Relaxed structures: V6SnGe

Biaxial strain was applied to V6SnGe in the (001) plane. Positive strain is tensile. The atoms and the rest of the lattice relaxed, so that the only stress is the imposed one.

V6SnGe (Pm-3), -3% biaxial strain in the (001) plane, relaxed in PBE (VASP):
{"group": "Pmmm", "cell": {"a": 4.721, "b": 4.721, "c": 5.003}, "sites": [["Ge", "1h", 0.5, 0.5, 0.5], ["Sn", "1a", 0, 0, 0], ["V", "2j", 0.2504, 0, 0.5], ["V", "2o", 0.5, 0.2698, 0], ["V", "2r", 0, 0.5, 0.2623]]}

V6SnGe (Pm-3), -1.5% biaxial strain in the (001) plane, relaxed in PBE (VASP):
{"group": "Pmmm", "cell": {"a": 4.794, "b": 4.794, "c": 4.943}, "sites": [["Ge", "1h", 0.5, 0.5, 0.5], ["Sn", "1a", 0, 0, 0], ["V", "2j", 0.2551, 0, 0.5], ["V", "2o", 0.5, 0.2676, 0], ["V", "2r", 0, 0.5, 0.2628]]}

V6SnGe (Pm-3), +1.5% biaxial strain in the (001) plane, relaxed in PBE (VASP):
{"group": "Pmmm", "cell": {"a": 4.799, "b": 4.94, "c": 4.94}, "sites": [["Ge", "1h", 0.5, 0.5, 0.5], ["Sn", "1a", 0, 0, 0], ["V", "2j", 0.2615, 0, 0.5], ["V", "2o", 0.5, 0.2679, 0], ["V", "2r", 0, 0.5, 0.2575]]}

V6SnGe (Pm-3), +3% biaxial strain in the (001) plane, relaxed in PBE (VASP):
{"group": "Pmmm", "cell": {"a": 4.747, "b": 5.013, "c": 5.013}, "sites": [["Ge", "1h", 0.5, 0.5, 0.5], ["Sn", "1a", 0, 0, 0], ["V", "2j", 0.2604, 0, 0.5], ["V", "2o", 0.5, 0.2708, 0], ["V", "2r", 0, 0.5, 0.2535]]}

V6SnGe (Pm-3), +3% biaxial strain in the (001) plane, other dimensions held, relaxed in PBE (VASP):
{"group": "Pmmm", "cell": {"a": 4.867, "b": 5.013, "c": 5.013}, "sites": [["Ge", "1h", 0.5, 0.5, 0.5], ["Sn", "1a", 0, 0, 0], ["V", "2j", 0.2622, 0, 0.5], ["V", "2o", 0.5, 0.269, 0], ["V", "2r", 0, 0.5, 0.258]]}
